Relaxed structures: ScZrP2

The Sc and Zr atoms of ScZrP2 were arranged in different patterns on the sites that they share. All patterns used one cell of 16 atoms with 8 of these sites, and the atoms and the lattice relaxed.

ScZrP2 (P4/mmm), relaxed in PBEsol (GPAW):
{"group": "P4/mmm", "cell": {"a": 3.704, "c": 5.229}, "sites": [["P", "1a", 0, 0, 0], ["P", "1d", 0.5, 0.5, 0.5], ["Sc", "1b", 0, 0, 0.5], ["Zr", "1c", 0.5, 0.5, 0]]}

ScZrP2 (Imma), relaxed in PBEsol (GPAW):
{"group": "Imma", "cell": {"a": 7.396, "b": 10.474, "c": 7.409}, "sites": [["P", "4e", 0, 0.25, 0.0012], ["P", "4e", 0, 0.25, 0.4984], ["P", "8g", 0.25, 0.0007, 0.25], ["Sc", "4a", 0, 0, 0], ["Sc", "4c", 0.25, 0.25, 0.25], ["Zr", "4b", 0, 0, 0.5], ["Zr", "4d", 0.25, 0.25, 0.75]]}

ScZrP2 (Fd-3m), relaxed in PBEsol (GPAW):
{"group": "Fd-3m", "origin": 2, "cell": {"a": 10.469}, "sites": [["P", "32e", 0.0007, 0.0007, 0.7493], ["Sc", "16d", 0, 0, 0.5], ["Zr", "16c", 0, 0, 0]]}
